VMnRuCo (F-43m)

The starting structure is a calculated one from the Alexandria database (agm001314274).

Method
We optimised the atoms and lattice with plane-wave r2SCAN in our DFT code, keeping the symmetry. We then ran PBEsol+SOC (VASP) on the result. For comparison we relaxed it with PBEsol (our DFT code).

Computing times, on virtual CPUs of a shared AMD EPYC server
Method | k-points | One run
r2SCAN (our DFT code) | 11×11×11 | 63 s on 1 CPU
r2SCAN (VASP) | 11×11×11 | not given
PBEsol (our DFT code) | 11×11×11 | 53 s on 1 CPU
PBEsol+SOC (VASP) | 11×11×11 | not given
r2SCAN+rVV10 (our DFT code) | 11×11×11 | 38 s on 1 CPU
TM (VASP) | 11×11×11 | not given
PBEsol+DMFT (w2dynamics) | 10×10×10 | not given
One run is the wall time to compute the 4-atom cell from scratch, at fixed geometry with those k-points, plus any analysis of its bands, orbitals and charges, which differs between methods. DMFT's k-points and times are for primitive cells, which can have fewer atoms, and one run covers its bands and all the iterations of its loop.

r2SCAN tends to overstate a metal's moments. The formation energy's elemental references include antiferromagnetic fcc Mn. The density of states is a broadened average over interpolated bands, and can be 20% or more from the value at the Fermi level itself. Bulk VMnRuCo was computed with parallel spins. At its relaxed geometry under PBEsol, one antiparallel start ends about 40 meV per magnetic atom higher, and no other order was tried.

Structure
The crystal is cubic (F-43m). Its primitive cell in POSCAR format:
VMnRuCo
1.0
0 2.9438 2.9438
2.9438 0 2.9438
2.9438 2.9438 0
V Mn Co Ru
1 1 1 1
Direct
0 0 0
0.5 0.5 0.5
0.75 0.75 0.75
0.25 0.25 0.25

Properties
Formation energy (eV/atom): r2SCAN gives −0.235, PBEsol gives −0.069
Spin moment per atom (μB): r2SCAN gives 1.24, PBEsol gives 1.17, PBEsol+SOC gives 1.19
Volume per atom (Å³): r2SCAN gives 12.76, PBEsol gives 12.27
Bulk modulus (GPa): PBEsol gives 232
Density of states at E_F (states/eV per atom): r2SCAN gives 0.32, PBEsol gives 0.66, PBEsol+SOC gives 0.63
Shear modulus (GPa): PBEsol gives 91

It has no band gap in r2SCAN. The hybrid HSE06 in our DFT code has no result, as its electronic state failed the program's own checks. The hybrid HSE12s in our DFT code has no result, as its electronic state failed the program's own checks. Dynamical mean-field theory (PBEsol+DMFT in w2dynamics; U = 7.3 eV and J = 0.88 eV on Co d; U = 6 eV and J = 0.76 eV on Mn d; U = 4.7 eV and J = 0.62 eV on Ru d; U = 4.9 eV and J = 0.64 eV on V d) describes the paramagnet at 600 K. Such results depend on U and J. The paramagnet is a bad metal, in which d electrons of Mn scatter too strongly to form quasiparticles, so it has no mass enhancement. It has unscreened d moments of up to 3.5 μB.

Stability
At 0 K, PBEsol finds no imaginary vibration at the zone centre.